Relaxed structures: MgSnSb2

In MgSnSb2, one Sn atom in 7 was replaced by B, In or Bi. All runs used one cell of 28 atoms, in which the atoms and the lattice relaxed.

B substituting for Sn in MgSnSb2 (R3m), 1 in 7, relaxed in r2SCAN (VASP):
{"group": "R3", "cell": {"a": 11.993, "c": 22.448}, "sites": [["B", "3a", 0, 0, 0.3545], ["Mg", "3a", 0, 0, 0.8653], ["Mg", "9b", 0.044, 0.8122, 0.5275], ["Mg", "9b", 0.1546, 0.4439, 0.8658], ["Sb", "3a", 0, 0, 0.2539], ["Sb", "3a", 0, 0, 0.7365], ["Sb", "9b", 0.0375, 0.8393, 0.3987], ["Sb", "9b", 0.049, 0.8064, 0.8907], ["Sb", "9b", 0.1377, 0.4249, 0.2291], ["Sb", "9b", 0.1502, 0.4304, 0.7356], ["Sn", "9b", 0.0573, 0.8071, 0.014], ["Sn", "9b", 0.1406, 0.418, 0.3519]]}

B substituting for Sn in MgSnSb2 (R3m), 1 in 7, relaxed in PBEsol (VASP):
{"group": "R3", "cell": {"a": 11.936, "c": 22.318}, "sites": [["B", "3a", 0, 0, 0.3561], ["Mg", "3a", 0, 0, 0.8672], ["Mg", "9b", 0.0367, 0.8095, 0.5279], ["Mg", "9b", 0.1566, 0.4485, 0.8641], ["Sb", "3a", 0, 0, 0.2559], ["Sb", "3a", 0, 0, 0.738], ["Sb", "9b", 0.0363, 0.8404, 0.3995], ["Sb", "9b", 0.0505, 0.8052, 0.8885], ["Sb", "9b", 0.1309, 0.4249, 0.2301], ["Sb", "9b", 0.1525, 0.432, 0.7347], ["Sn", "9b", 0.059, 0.8067, 0.0127], ["Sn", "9b", 0.1406, 0.4175, 0.3535]]}

In substituting for Sn in MgSnSb2 (R3m), 1 in 7, relaxed in r2SCAN (VASP):
{"group": "R3", "cell": {"a": 12.196, "c": 22.672}, "sites": [["In", "3a", 0, 0, 0.2044], ["Mg", "3a", 0, 0, 0.7225], ["Mg", "9b", 0.0488, 0.8073, 0.3873], ["Mg", "9b", 0.142, 0.4294, 0.7225], ["Sb", "3a", 0, 0, 0.0826], ["Sb", "3a", 0, 0, 0.5931], ["Sb", "9b", 0.0481, 0.8105, 0.2594], ["Sb", "9b", 0.0493, 0.8109, 0.7531], ["Sb", "9b", 0.1408, 0.4273, 0.5936], ["Sb", "9b", 0.1451, 0.4308, 0.0846], ["Sn", "9b", 0.0466, 0.8077, 0.8751], ["Sn", "9b", 0.1443, 0.4282, 0.2068]]}

In substituting for Sn in MgSnSb2 (R3m), 1 in 7, relaxed in PBEsol (VASP):
{"group": "R3", "cell": {"a": 12.171, "c": 22.456}, "sites": [["In", "3a", 0, 0, 0.2034], ["Mg", "3a", 0, 0, 0.723], ["Mg", "9b", 0.0494, 0.8061, 0.3873], ["Mg", "9b", 0.1402, 0.4291, 0.7237], ["Sb", "3a", 0, 0, 0.0805], ["Sb", "3a", 0, 0, 0.5935], ["Sb", "9b", 0.048, 0.8113, 0.2591], ["Sb", "9b", 0.0506, 0.812, 0.7527], ["Sb", "9b", 0.1404, 0.4268, 0.5944], ["Sb", "9b", 0.1468, 0.4328, 0.0835], ["Sn", "9b", 0.0466, 0.8081, 0.8757], ["Sn", "9b", 0.1445, 0.4284, 0.2068]]}

Bi substituting for Sn in MgSnSb2 (R3m), 1 in 7, relaxed in r2SCAN (VASP):
{"group": "R3", "cell": {"a": 12.342, "c": 22.383}, "sites": [["Bi", "3a", 0, 0, 0.2096], ["Mg", "3a", 0, 0, 0.7233], ["Mg", "9b", 0.0483, 0.8093, 0.3913], ["Mg", "9b", 0.1422, 0.4275, 0.7245], ["Sb", "3a", 0, 0, 0.0799], ["Sb", "3a", 0, 0, 0.5927], ["Sb", "9b", 0.0473, 0.81, 0.7497], ["Sb", "9b", 0.0515, 0.7978, 0.2609], ["Sb", "9b", 0.1404, 0.4298, 0.5936], ["Sb", "9b", 0.1434, 0.4288, 0.0821], ["Sn", "9b", 0.0427, 0.8087, 0.8734], ["Sn", "9b", 0.1432, 0.4318, 0.2059]]}

Bi substituting for Sn in MgSnSb2 (R3m), 1 in 7, relaxed in PBEsol (VASP):
{"group": "R3", "cell": {"a": 12.324, "c": 22.07}, "sites": [["Bi", "3a", 0, 0, 0.3532], ["Mg", "3a", 0, 0, 0.8667], ["Mg", "9b", 0.0479, 0.8102, 0.5353], ["Mg", "9b", 0.1431, 0.4274, 0.8685], ["Sb", "3a", 0, 0, 0.2217], ["Sb", "3a", 0, 0, 0.7357], ["Sb", "9b", 0.0463, 0.8093, 0.8905], ["Sb", "9b", 0.0514, 0.7977, 0.4043], ["Sb", "9b", 0.1408, 0.4302, 0.7369], ["Sb", "9b", 0.1426, 0.4278, 0.2234], ["Sn", "9b", 0.0426, 0.8088, 0.0162], ["Sn", "9b", 0.1427, 0.4317, 0.349]]}
